Crystal record: CsKAs2F12 (P-1)

The starting structure is that of KAsF6 (R-3), with half of the K replaced by Cs in one ordered arrangement.

Our DFT code relaxed the cell in PBEsol, with our DFT code's soft PAW datasets, plane waves to 420 eV, Gaussian smearing of 0.02 eV. A copy was also relaxed with the machine-learned potential SevenNet-l3i5.

Computing times, on virtual CPUs of a shared Intel Xeon (Granite Rapids) server
Method | k-points | One run
PBEsol (our DFT code) | 5×5×3 | 63 s on 2 CPUs
r2SCAN (our DFT code) | 5×5×3 | 78 s on 1 CPU
PBE0@PBE (GPAW) | 3×3×2 | not given
SevenNet-l3i5 | n/a | under 1 s on 1 CPU
One run is the wall time to compute the 16-atom cell from scratch, at fixed geometry with those k-points, plus any analysis of its bands, orbitals and charges, which differs between methods.

Method | Formation energy (eV/atom) | Bulk modulus (GPa) | Shear modulus (GPa)
PBEsol | −2.473 | 10 | 5
SevenNet-l3i5 | −2.482 | 14 | 5

At 0 K, PBEsol finds no imaginary vibration at the zone centre.

The crystal is triclinic (P-1). Its primitive cell in POSCAR format:
CsKAs2F12
1.0
5.0805 -0.0149 0.0249
-0.7209 5.0332 0.0071
-1.3589 -1.5999 10.094
F K As Cs
12 1 2 1
Direct
0.2474 0.9042 0.8438
0.2363 0.2875 0.2304
0.095 0.8042 0.1338
0.7637 0.7125 0.7696
0.7526 0.0958 0.1562
0.905 0.1958 0.8662
0.2768 0.9418 0.3735
0.2086 0.2504 0.6987
0.0671 0.7645 0.6042
0.7914 0.7496 0.3013
0.7232 0.0582 0.6265
0.9329 0.2355 0.3958
0.5 0.5 0.5
0.987 0.9823 0.7343
0.013 0.0177 0.2657
0.5 0.5 0

As has 6 F at 1.75 to 1.76 Å.